Eu4Ta2O9 (P-3m1)

The starting structure is that of Ba3SrTa2O9 (P-3m1), with Sr replaced by Eu, and Ba replaced by Eu.

Method
VASP relaxed the atoms and the lattice in PBE+U, with PBE PAW potentials (O, Eu, Ta_pv), a 520 eV cutoff, Gaussian smearing of 0.05 eV, U = 6 eV on Eu f and 5×5×3 k-points along the computed cell's own vectors. The spins are collinear and spin–orbit coupling is left out, so no moment has an orbital part. An atom's moment is the part within a sphere round it, so the atoms' moments needn't add up to the cell's. In a test, a search of spin orders like the one below ended with antiparallel spins for three in four known antiferromagnets, and with parallel ones for seven in eight ferromagnets.

Computing times, on virtual CPUs of a shared server
Method | k-points | Work | Runs | Total CPU time
PBE+U (VASP) | 5×5×3 | 1 cell of 15 atoms, relaxed | 7 | 3.2 h
A total includes any relaxation, mostly from another method's geometry, and further runs for band edges, spin states, other properties or references, whose cells and meshes can differ.

A machine-learned potential finds that the relaxed structure, once disturbed, distorts and gains about 49 meV per atom or more. The PBE+U formation energy is against the pure elements, each relaxed by the same method. It includes the fitted corrections of Wang et al. (2021) that the Materials Project uses: −0.687 eV for each O. In a test on known compounds, such values lay typically 0.05 eV per atom from measured enthalpies, and over 0.18 in one case of ten. It doesn't show whether the crystal is stable against other compounds.

Results
Net spin moment of the 15-atom cell: PBE+U gives 28.00 μB
Formation energy: PBE+U gives −3.333 eV/atom
Volume: PBE+U gives 15.69 Å³ per atom

In PBE+U the state given has parallel spins, and a gap at the computed k-points. Its spins started with sizes of 7 μB on Eu. The crystal was first relaxed from a start with parallel spins, and two other patterns of signs were then tried at that geometry. The first state is the one given. The nearest other had antiparallel spins that cancel, and lay 2 meV per atom of Eu above it. So small a difference leaves the true order open. The relaxation kept the symmetry of the atoms and their starting spins. Any distortions of under 0.02 Å were then averaged out.

Structure
The crystal is trigonal (P-3m1). Its 15-atom cell in extended XYZ format, in Å:
15
Lattice="5.8232 0 0 -2.9116 5.043 0 0 0 8.0137" pbc="T T T"
O 1.456 2.522 0
O -1.456 2.522 0
O 2.912 0 0
O 4.342 0.855 5.73
O 2.912 3.333 5.73
O 1.481 0.855 5.73
O -1.431 4.188 2.284
O 0 1.71 2.284
O 1.431 4.188 2.284
Eu 0 0 4.007
Eu 0 3.362 6.018
Eu 0 0 0
Eu 2.912 1.681 1.996
Ta 0 3.362 1.354
Ta 2.912 1.681 6.66

Spin moments in μB, in the same order of atoms:
PBE+U: −0.02 −0.02 −0.02 −0.02 −0.02 −0.02 −0.02 −0.02 −0.02 6.69 6.74 6.74 6.74 0.02 0.02